Relaxed structures: SiSn

A uniaxial stress strained SiSn along [010]. Positive strain is tensile. Indices refer to the conventional cell of the ordered crystal (Cm). The atoms and the rest of the lattice relaxed, so that the only stress is the imposed one.

SiSn (Cm), relaxed in LDA (SIESTA):
{"group": "Cm", "cell": {"a": 13.92, "b": 4.18, "c": 5.967, "beta": 114.94}, "sites": [["Si", "2a", 0.1698, 0.5, 0.1403], ["Si", "2a", 0.1771, 0, 0.9415], ["Si", "2a", 0.3214, 0, 0.8371], ["Sn", "2a", 0.0013, 0.5, 0.2203], ["Sn", "2a", 0.01, 0, 0.5278], ["Sn", "2a", 0.3204, 0.5, 0.5829]]}

SiSn (Cm), -0.75% uniaxial strain along [010], relaxed in r2SCAN (VASP):
{"group": "Cm", "cell": {"a": 14.044, "b": 4.177, "c": 6.036, "beta": 115.01}, "sites": [["Si", "2a", 0.1698, 0.5, 0.1415], ["Si", "2a", 0.1773, 0, 0.9402], ["Si", "2a", 0.3212, 0, 0.8379], ["Sn", "2a", 0.0012, 0.5, 0.2194], ["Sn", "2a", 0.0102, 0, 0.528], ["Sn", "2a", 0.3204, 0.5, 0.583]]}

SiSn (Cm), -0.75% uniaxial strain along [010], relaxed in PBE (GPAW):
{"group": "Cm", "cell": {"a": 14.152, "b": 4.209, "c": 6.088, "beta": 115.0}, "sites": [["Si", "2a", 0.1699, 0.5, 0.1409], ["Si", "2a", 0.1774, 0, 0.9409], ["Si", "2a", 0.3211, 0, 0.8379], ["Sn", "2a", 0.0012, 0.5, 0.2188], ["Sn", "2a", 0.0103, 0, 0.5288], ["Sn", "2a", 0.3201, 0.5, 0.5827]]}

SiSn (Cm), -0.75% uniaxial strain along [010], relaxed in LDA (SIESTA):
{"group": "Cm", "cell": {"a": 13.93, "b": 4.149, "c": 5.986, "beta": 115.0}, "sites": [["Si", "2a", 0.1698, 0.5, 0.1409], ["Si", "2a", 0.1771, 0, 0.9411], ["Si", "2a", 0.3214, 0, 0.8376], ["Sn", "2a", 0.0013, 0.5, 0.2197], ["Sn", "2a", 0.0101, 0, 0.5285], ["Sn", "2a", 0.3204, 0.5, 0.5822]]}

SiSn (Cm), +0.75% uniaxial strain along [010], relaxed in r2SCAN (VASP):
{"group": "Cm", "cell": {"a": 14.025, "b": 4.24, "c": 6.002, "beta": 114.9}, "sites": [["Si", "2a", 0.1698, 0.5, 0.1407], ["Si", "2a", 0.1772, 0, 0.9408], ["Si", "2a", 0.3212, 0, 0.8369], ["Sn", "2a", 0.0012, 0.5, 0.2206], ["Sn", "2a", 0.0101, 0, 0.5267], ["Sn", "2a", 0.3204, 0.5, 0.5843]]}

SiSn (Cm), +0.75% uniaxial strain along [010], relaxed in PBE (GPAW):
{"group": "Cm", "cell": {"a": 14.132, "b": 4.273, "c": 6.052, "beta": 114.89}, "sites": [["Si", "2a", 0.1699, 0.5, 0.14], ["Si", "2a", 0.1774, 0, 0.9415], ["Si", "2a", 0.321, 0, 0.8369], ["Sn", "2a", 0.0013, 0.5, 0.2201], ["Sn", "2a", 0.0103, 0, 0.5274], ["Sn", "2a", 0.3201, 0.5, 0.584]]}

SiSn (Cm), +0.75% uniaxial strain along [010], relaxed in LDA (SIESTA):
{"group": "Cm", "cell": {"a": 13.909, "b": 4.212, "c": 5.948, "beta": 114.88}, "sites": [["Si", "2a", 0.1698, 0.5, 0.1398], ["Si", "2a", 0.1771, 0, 0.9419], ["Si", "2a", 0.3214, 0, 0.8366], ["Sn", "2a", 0.0014, 0.5, 0.221], ["Sn", "2a", 0.01, 0, 0.5272], ["Sn", "2a", 0.3204, 0.5, 0.5836]]}

SiSn (Cm), +1.5% uniaxial strain along [010], relaxed in r2SCAN (VASP):
{"group": "Cm", "cell": {"a": 14.016, "b": 4.271, "c": 5.985, "beta": 114.85}, "sites": [["Si", "2a", 0.1698, 0.5, 0.1403], ["Si", "2a", 0.1772, 0, 0.9411], ["Si", "2a", 0.3212, 0, 0.8364], ["Sn", "2a", 0.0012, 0.5, 0.2212], ["Sn", "2a", 0.0101, 0, 0.526], ["Sn", "2a", 0.3204, 0.5, 0.5849]]}

SiSn (Cm), +1.5% uniaxial strain along [010], relaxed in PBE (GPAW):
{"group": "Cm", "cell": {"a": 14.122, "b": 4.305, "c": 6.034, "beta": 114.84}, "sites": [["Si", "2a", 0.1699, 0.5, 0.1396], ["Si", "2a", 0.1774, 0, 0.9419], ["Si", "2a", 0.321, 0, 0.8365], ["Sn", "2a", 0.0013, 0.5, 0.2207], ["Sn", "2a", 0.0103, 0, 0.5268], ["Sn", "2a", 0.3201, 0.5, 0.5846]]}

SiSn (Cm), +1.5% uniaxial strain along [010], relaxed in LDA (SIESTA):
{"group": "Cm", "cell": {"a": 13.898, "b": 4.243, "c": 5.928, "beta": 114.83}, "sites": [["Si", "2a", 0.1698, 0.5, 0.1392], ["Si", "2a", 0.1771, 0, 0.9424], ["Si", "2a", 0.3214, 0, 0.8361], ["Sn", "2a", 0.0014, 0.5, 0.2216], ["Sn", "2a", 0.01, 0, 0.5265], ["Sn", "2a", 0.3204, 0.5, 0.5843]]}

SiSn (Cm), +1.5% uniaxial strain along [010], other dimensions held, relaxed in r2SCAN (VASP):
{"group": "Cm", "cell": {"a": 14.034, "b": 4.271, "c": 6.02, "beta": 114.96}, "sites": [["Si", "2a", 0.1699, 0.5, 0.1406], ["Si", "2a", 0.1772, 0, 0.9409], ["Si", "2a", 0.3212, 0, 0.8364], ["Sn", "2a", 0.0013, 0.5, 0.2214], ["Sn", "2a", 0.0101, 0, 0.5259], ["Sn", "2a", 0.3204, 0.5, 0.5849]]}

SiSn (Cm), +1.5% uniaxial strain along [010], other dimensions held, relaxed in PBE (GPAW):
{"group": "Cm", "cell": {"a": 14.142, "b": 4.305, "c": 6.07, "beta": 114.95}, "sites": [["Si", "2a", 0.17, 0.5, 0.1399], ["Si", "2a", 0.1773, 0, 0.9416], ["Si", "2a", 0.321, 0, 0.8365], ["Sn", "2a", 0.0013, 0.5, 0.2208], ["Sn", "2a", 0.0103, 0, 0.5266], ["Sn", "2a", 0.3201, 0.5, 0.5846]]}

SiSn (Cm), +1.5% uniaxial strain along [010], other dimensions held, relaxed in LDA (SIESTA):
{"group": "Cm", "cell": {"a": 13.92, "b": 4.243, "c": 5.967, "beta": 114.94}, "sites": [["Si", "2a", 0.1699, 0.5, 0.1396], ["Si", "2a", 0.1771, 0, 0.942], ["Si", "2a", 0.3213, 0, 0.8361], ["Sn", "2a", 0.0014, 0.5, 0.2218], ["Sn", "2a", 0.01, 0, 0.5263], ["Sn", "2a", 0.3204, 0.5, 0.5842]]}
